Magnetic moments of DyZrV2Ga2 (Amm2)

The starting structure is that of ZrMoAl (Amm2), with the Zr on one of its sites replaced by Dy, Mo replaced by V, and Al replaced by Ga.

Method
VASP relaxed the atoms and the lattice in PBE, with PBE PAW potentials (V_pv, Ga_d, Zr_sv, Dy_3), a 520 eV cutoff, Gaussian smearing of 0.1 eV and 5×3×3 k-points along the computed cell's own vectors. The spins are collinear and spin–orbit coupling is left out, so no moment has an orbital part. An atom's moment is the part within a sphere round it, so the atoms' moments needn't add up to the cell's. In a test, such moments on V to Ni lay typically 0.2 to 0.4 μB from measured ordered moments. In a test, a search of spin orders like the one below ended with antiparallel spins for three in four known antiferromagnets, and with parallel ones for seven in eight ferromagnets.

Computing times, on virtual CPUs of a shared Intel Xeon server
Method | k-points | Work | Runs | Total CPU time
PBE (VASP) | 5×3×3 | 1 cell of 24 atoms, relaxed | 9 | 16 h
A total includes any relaxation, mostly from another method's geometry, and further runs for band edges, spin states, other properties or references, whose cells and meshes can differ.

The 4f electrons of Dy are frozen in the core, as in Dy³⁺, so no computed moment includes theirs. By Hund's rules the free ion has 10 μB, from spin and orbit together, and a crystal's field can lower that. The PBE formation energy is against the pure elements, each relaxed by the same method, and has no fitted corrections. In a test on known compounds, such values lay typically 0.05 eV per atom from measured enthalpies, and over 0.18 in one case of ten. It doesn't show whether the crystal is stable against other compounds.

Structure
The crystal is orthorhombic (Amm2). Its 24-atom cell in fractional coordinates:
a, b, c = 5.376, 8.869, 9.131 Å; α, β, γ = 90°, 90°, 90°
V 0 0 0.835
V 0.7769 0.5 0.4087
V 0.2231 0.5 0.4087
V 0 0.5 0.1752
V 0.5 0 0.335
V 0.2769 0.5 0.9087
V 0.7231 0.5 0.9087
V 0.5 0.5 0.6752
Ga 0 0.2567 0.9969
Ga 0 0.7433 0.9969
Ga 0.2451 0 0.5891
Ga 0.7549 0 0.5891
Ga 0.5 0.2567 0.4969
Ga 0.5 0.7433 0.4969
Ga 0.7451 0 0.0891
Ga 0.2549 0 0.0891
Zr 0 0.184 0.3326
Zr 0 0.816 0.3326
Zr 0.5 0.184 0.8326
Zr 0.5 0.816 0.8326
Dy 0 0.3121 0.6677
Dy 0 0.6879 0.6677
Dy 0.5 0.3121 0.1677
Dy 0.5 0.6879 0.1677

Spin moments in μB, without the 4f electrons of Dy, in the same order of atoms:
PBE: 1.42 −0.14 −0.14 −0.20 −1.42 0.14 0.14 0.20 0.00 0.00 −0.02 −0.02 0.00 0.00 0.02 0.02 0.11 0.11 −0.11 −0.11 −0.04 −0.04 0.04 0.04

Results
Property | Method and value
Net spin moment of the 24-atom cell, without the 4f electrons of Dy | PBE gives 0.00 μB
Formation energy | PBE gives −0.221 eV/atom
Volume | PBE gives 18.14 Å³ per atom

In PBE the state given has antiparallel spins that cancel, and no gap or one of under 0.1 eV. Its spins started with sizes of 2.5 μB on some of the V. The cell was doubled to hold this order. The crystal was first relaxed from a start with parallel spins, and two other patterns of signs were then tried at that geometry. The lower lay 8 meV per atom of V below the first state, so it was relaxed in its turn and is the one given. The first had antiparallel spins that don't cancel, with a net moment of 0.67 μB for this cell. So small a difference leaves the true order open. The relaxation kept the symmetry of the atoms and their starting spins. Any distortions of under 0.02 Å were then averaged out.